Relaxed structures: LaRhF6

In LaRhF6, every Rh atom was replaced by Al, Ga or In. Each began in the structure of LaRhF6, and the atoms and the lattice relaxed within its symmetry.

LaRhF6 (R-3), relaxed in AM05 (SIESTA) (doubtful: it relaxed to a cell whose proportions differ from the given one's by over 8%):
{"group": "R-3", "cell": {"a": 5.281, "c": 15.098}, "sites": [["F", "18f", 0.0145, 0.3081, 0.4225], ["La", "3a", 0, 0, 0], ["Rh", "3b", 0, 0, 0.5]]}

LaAlF6 (R-3), relaxed in AM05 (SIESTA):
{"group": "R-3", "cell": {"a": 5.84, "c": 14.333}, "sites": [["Al", "3b", 0, 0, 0.5], ["F", "18f", 0.0395, 0.5357, 0.2402], ["La", "3a", 0, 0, 0]]}

LaGaF6 (R-3), relaxed in AM05 (SIESTA) (doubtful: the cell's symmetry or starting geometry may have kept it from a lower structure):
{"group": "R-3", "cell": {"a": 5.957, "c": 14.597}, "sites": [["F", "18f", 0.0316, 0.506, 0.2421], ["Ga", "3b", 0, 0, 0.5], ["La", "3a", 0, 0, 0]]}

LaGaF6 (R-3), held on the lattice of LaRhF6, relaxed in PBEsol (our DFT code) (doubtful):
{"group": "R-3", "cell": {"a": 5.713, "c": 14.837}, "sites": [["F", "18f", 0.0344, 0.4396, 0.2412], ["Ga", "3b", 0, 0, 0.5], ["La", "3a", 0, 0, 0]]}

LaGaF6 (R-3), held on the lattice of LaRhF6, relaxed in r2SCAN (our DFT code) (doubtful: it relaxed to a cell whose proportions differ from the given one's by over 8%):
{"group": "R-3", "cell": {"a": 5.315, "c": 15.217}, "sites": [["F", "18f", 0.0075, 0.2907, 0.5737], ["Ga", "3b", 0, 0, 0.5], ["La", "3a", 0, 0, 0]]}

LaGaF6 (R-3), held on the lattice of LaRhF6, relaxed in AM05 (SIESTA) (doubtful: it relaxed to a cell whose proportions differ from the given one's by over 8%):
{"group": "R-3", "cell": {"a": 5.282, "c": 15.097}, "sites": [["F", "18f", 0.0005, 0.2923, 0.5748], ["Ga", "3b", 0, 0, 0.5], ["La", "3a", 0, 0, 0]]}
